Relaxed structures: TaNBr

Hydrostatic pressure was applied to TaNBr. The atoms and the lattice relaxed at each pressure.

TaNBr (P3m1), at 1.5 GPa, relaxed in PBE+D3(BJ) (VASP):
{"group": "P3m1", "cell": {"a": 3.242, "c": 22.009}, "sites": [["Br", "1a", 0, 0, 0.6547], ["Br", "1a", 0, 0, 0.8269], ["Br", "1b", "1/3", "2/3", 0.4029], ["Br", "1c", "2/3", "1/3", 0.9676], ["N", "1a", 0, 0, 0.2017], ["N", "1a", 0, 0, 0.2795], ["N", "1b", "1/3", "2/3", 0.5343], ["N", "1c", "2/3", "1/3", 0.0986], ["Ta", "1b", "1/3", "2/3", 0.0613], ["Ta", "1b", "1/3", "2/3", 0.2378], ["Ta", "1b", "1/3", "2/3", 0.7397], ["Ta", "1c", "2/3", "1/3", 0.4948]]}

TaNBr (P3m1), at 3 GPa, relaxed in PBE+D3(BJ) (VASP):
{"group": "P3m1", "cell": {"a": 3.232, "c": 21.685}, "sites": [["Br", "1a", 0, 0, 0.6538], ["Br", "1a", 0, 0, 0.8281], ["Br", "1b", "1/3", "2/3", 0.4019], ["Br", "1c", "2/3", "1/3", 0.9664], ["N", "1a", 0, 0, 0.2013], ["N", "1a", 0, 0, 0.2806], ["N", "1b", "1/3", "2/3", 0.5351], ["N", "1c", "2/3", "1/3", 0.0992], ["Ta", "1b", "1/3", "2/3", 0.0612], ["Ta", "1b", "1/3", "2/3", 0.2379], ["Ta", "1b", "1/3", "2/3", 0.7398], ["Ta", "1c", "2/3", "1/3", 0.4947]]}

TaNBr (P3m1), at 4.5 GPa, relaxed in PBE+D3(BJ) (VASP):
{"group": "P3m1", "cell": {"a": 3.223, "c": 21.428}, "sites": [["Br", "1a", 0, 0, 0.653], ["Br", "1a", 0, 0, 0.8289], ["Br", "1b", "1/3", "2/3", 0.4013], ["Br", "1c", "2/3", "1/3", 0.9654], ["N", "1a", 0, 0, 0.201], ["N", "1a", 0, 0, 0.2814], ["N", "1b", "1/3", "2/3", 0.536], ["N", "1c", "2/3", "1/3", 0.0996], ["Ta", "1b", "1/3", "2/3", 0.061], ["Ta", "1b", "1/3", "2/3", 0.2379], ["Ta", "1b", "1/3", "2/3", 0.7397], ["Ta", "1c", "2/3", "1/3", 0.4948]]}
